Relaxed structures: Hf3GeO8

In Hf3GeO8, one Hf atom in 12 (8-fold site) was replaced by Sc, In or Lu. All runs used one cell of 48 atoms, in which the atoms and the lattice relaxed.

Hf3GeO8 (I-42m), relaxed in r2SCAN:
{"group": "I-42m", "cell": {"a": 4.984, "c": 10.441}, "sites": [["Ge", "2b", 0, 0, 0.5], ["Hf", "2a", 0, 0, 0], ["Hf", "4d", 0, 0.5, 0.25], ["O", "8i", 0.1966, 0.1966, 0.1599], ["O", "8i", 0.2148, 0.2148, 0.4113]]}

Hf3GeO8 (I-42m), relaxed in r2SCAN+D3(BJ):
{"group": "I-42m", "cell": {"a": 4.974, "c": 10.408}, "sites": [["Ge", "2b", 0, 0, 0.5], ["Hf", "2a", 0, 0, 0], ["Hf", "4d", 0, 0.5, 0.25], ["O", "8i", 0.1969, 0.1969, 0.1595], ["O", "8i", 0.2147, 0.2147, 0.4109]]}

Sc substituting for Hf (8-fold site) in Hf3GeO8 (I-42m), 1 in 12, spin-polarized, relaxed in r2SCAN:
{"group": "I-4m2", "cell": {"a": 7.054, "c": 20.881}, "sites": [["Ge", "4e", 0, 0, 0.2506], ["Ge", "4f", 0, 0.5, 0.5015], ["Hf", "2b", 0, 0, 0.5], ["Hf", "2c", 0, 0.5, 0.25], ["Hf", "2d", 0, 0.5, 0.75], ["Hf", "16j", 0.2484, 0.2489, 0.8753], ["O", "8i", 0, 0.1936, 0.5801], ["O", "8i", 0, 0.2002, 0.0801], ["O", "8i", 0, 0.2142, 0.2059], ["O", "8i", 0, 0.2146, 0.7052], ["O", "8i", 0, 0.2859, 0.4565], ["O", "8i", 0, 0.2888, 0.953], ["O", "8i", 0, 0.3023, 0.8289], ["O", "8i", 0, 0.3039, 0.3303], ["Sc", "2a", 0, 0, 0]]}

Sc substituting for Hf (8-fold site) in Hf3GeO8 (I-42m), 1 in 12, spin-polarized, relaxed in PBEsol (doubtful):
{"group": "I-4m2", "cell": {"a": 7.042, "c": 20.777}, "sites": [["Ge", "4e", 0, 0, 0.2506], ["Ge", "4f", 0, 0.5, 0.5014], ["Hf", "2b", 0, 0, 0.5], ["Hf", "2c", 0, 0.5, 0.25], ["Hf", "2d", 0, 0.5, 0.75], ["Hf", "16j", 0.2484, 0.2487, 0.8755], ["O", "8i", 0, 0.1949, 0.5797], ["O", "8i", 0, 0.2013, 0.0794], ["O", "8i", 0, 0.2153, 0.2051], ["O", "8i", 0, 0.2157, 0.7046], ["O", "8i", 0, 0.2847, 0.4557], ["O", "8i", 0, 0.2874, 0.9524], ["O", "8i", 0, 0.3012, 0.8285], ["O", "8i", 0, 0.3029, 0.3298], ["Sc", "2a", 0, 0, 0]]}

Sc substituting for Hf (8-fold site) in Hf3GeO8 (I-42m), 1 in 12, spin-polarized, relaxed in r2SCAN+D3(BJ):
{"group": "I-4m2", "cell": {"a": 7.039, "c": 20.812}, "sites": [["Ge", "4e", 0, 0, 0.2506], ["Ge", "4f", 0, 0.5, 0.5014], ["Hf", "2b", 0, 0, 0.5], ["Hf", "2c", 0, 0.5, 0.25], ["Hf", "2d", 0, 0.5, 0.75], ["Hf", "16j", 0.2484, 0.2489, 0.8753], ["O", "8i", 0, 0.194, 0.58], ["O", "8i", 0, 0.2005, 0.0798], ["O", "8i", 0, 0.2142, 0.2057], ["O", "8i", 0, 0.2146, 0.7051], ["O", "8i", 0, 0.2859, 0.4563], ["O", "8i", 0, 0.2888, 0.9529], ["O", "8i", 0, 0.302, 0.8288], ["O", "8i", 0, 0.3036, 0.3301], ["Sc", "2a", 0, 0, 0]]}

In substituting for Hf (8-fold site) in Hf3GeO8 (I-42m), 1 in 12, spin-polarized, relaxed in r2SCAN:
{"group": "I-4m2", "cell": {"a": 7.061, "c": 20.973}, "sites": [["Ge", "4e", 0, 0, 0.2507], ["Ge", "4f", 0, 0.5, 0.5015], ["Hf", "2b", 0, 0, 0.5], ["Hf", "2c", 0, 0.5, 0.25], ["Hf", "2d", 0, 0.5, 0.75], ["Hf", "16j", 0.2487, 0.25, 0.8746], ["In", "2a", 0, 0, 0], ["O", "8i", 0, 0.1924, 0.5806], ["O", "8i", 0, 0.2036, 0.0817], ["O", "8i", 0, 0.2145, 0.2065], ["O", "8i", 0, 0.2145, 0.7052], ["O", "8i", 0, 0.2854, 0.4571], ["O", "8i", 0, 0.2909, 0.9518], ["O", "8i", 0, 0.3024, 0.8285], ["O", "8i", 0, 0.304, 0.3302]]}

In substituting for Hf (8-fold site) in Hf3GeO8 (I-42m), 1 in 12, spin-polarized, relaxed in PBEsol (doubtful):
{"group": "I-4m2", "cell": {"a": 7.051, "c": 20.883}, "sites": [["Ge", "4e", 0, 0, 0.2507], ["Ge", "4f", 0, 0.5, 0.5013], ["Hf", "2b", 0, 0, 0.5], ["Hf", "2c", 0, 0.5, 0.25], ["Hf", "2d", 0, 0.5, 0.75], ["Hf", "16j", 0.2488, 0.2502, 0.8747], ["In", "2a", 0, 0, 0], ["O", "8i", 0, 0.1934, 0.5802], ["O", "8i", 0, 0.2054, 0.0813], ["O", "8i", 0, 0.2156, 0.2058], ["O", "8i", 0, 0.2157, 0.7046], ["O", "8i", 0, 0.2841, 0.4564], ["O", "8i", 0, 0.29, 0.9511], ["O", "8i", 0, 0.3015, 0.8281], ["O", "8i", 0, 0.3031, 0.3297]]}

In substituting for Hf (8-fold site) in Hf3GeO8 (I-42m), 1 in 12, spin-polarized, relaxed in r2SCAN+D3(BJ):
{"group": "I-4m2", "cell": {"a": 7.047, "c": 20.901}, "sites": [["Ge", "4e", 0, 0, 0.2507], ["Ge", "4f", 0, 0.5, 0.5014], ["Hf", "2b", 0, 0, 0.5], ["Hf", "2c", 0, 0.5, 0.25], ["Hf", "2d", 0, 0.5, 0.75], ["Hf", "16j", 0.2487, 0.2499, 0.8746], ["In", "2a", 0, 0, 0], ["O", "8i", 0, 0.1926, 0.5805], ["O", "8i", 0, 0.2039, 0.0815], ["O", "8i", 0, 0.2145, 0.2063], ["O", "8i", 0, 0.2145, 0.7051], ["O", "8i", 0, 0.2853, 0.4569], ["O", "8i", 0, 0.2909, 0.9517], ["O", "8i", 0, 0.3021, 0.8284], ["O", "8i", 0, 0.3038, 0.3301]]}

Lu substituting for Hf (8-fold site) in Hf3GeO8 (I-42m), 1 in 12, spin-polarized, relaxed in r2SCAN:
{"group": "I-4m2", "cell": {"a": 7.066, "c": 21.004}, "sites": [["Ge", "4e", 0, 0, 0.2508], ["Ge", "4f", 0, 0.5, 0.5015], ["Hf", "2b", 0, 0, 0.5], ["Hf", "2c", 0, 0.5, 0.25], ["Hf", "2d", 0, 0.5, 0.75], ["Hf", "16j", 0.2489, 0.2503, 0.8744], ["Lu", "2a", 0, 0, 0], ["O", "8i", 0, 0.1917, 0.5808], ["O", "8i", 0, 0.2063, 0.0824], ["O", "8i", 0, 0.2145, 0.7052], ["O", "8i", 0, 0.2146, 0.2069], ["O", "8i", 0, 0.2852, 0.4574], ["O", "8i", 0, 0.2922, 0.9516], ["O", "8i", 0, 0.3018, 0.8283], ["O", "8i", 0, 0.3039, 0.3303]]}

Lu substituting for Hf (8-fold site) in Hf3GeO8 (I-42m), 1 in 12, spin-polarized, relaxed in PBEsol:
{"group": "I-4m2", "cell": {"a": 7.054, "c": 20.905}, "sites": [["Ge", "4e", 0, 0, 0.2507], ["Ge", "4f", 0, 0.5, 0.5013], ["Hf", "2b", 0, 0, 0.5], ["Hf", "2c", 0, 0.5, 0.25], ["Hf", "2d", 0, 0.5, 0.75], ["Hf", "16j", 0.249, 0.2504, 0.8746], ["Lu", "2a", 0, 0, 0], ["O", "8i", 0, 0.1927, 0.5804], ["O", "8i", 0, 0.2076, 0.0818], ["O", "8i", 0, 0.2157, 0.2062], ["O", "8i", 0, 0.2157, 0.7046], ["O", "8i", 0, 0.2839, 0.4566], ["O", "8i", 0, 0.291, 0.9511], ["O", "8i", 0, 0.3008, 0.8279], ["O", "8i", 0, 0.3031, 0.3298]]}

Lu substituting for Hf (8-fold site) in Hf3GeO8 (I-42m), 1 in 12, spin-polarized, relaxed in r2SCAN+D3(BJ):
{"group": "I-4m2", "cell": {"a": 7.051, "c": 20.937}, "sites": [["Ge", "4e", 0, 0, 0.2508], ["Ge", "4f", 0, 0.5, 0.5014], ["Hf", "2b", 0, 0, 0.5], ["Hf", "2c", 0, 0.5, 0.25], ["Hf", "2d", 0, 0.5, 0.75], ["Hf", "16j", 0.2489, 0.2502, 0.8744], ["Lu", "2a", 0, 0, 0], ["O", "8i", 0, 0.1919, 0.5806], ["O", "8i", 0, 0.2067, 0.0821], ["O", "8i", 0, 0.2145, 0.705], ["O", "8i", 0, 0.2146, 0.2067], ["O", "8i", 0, 0.2851, 0.4572], ["O", "8i", 0, 0.2922, 0.9515], ["O", "8i", 0, 0.3015, 0.8281], ["O", "8i", 0, 0.3036, 0.3301]]}
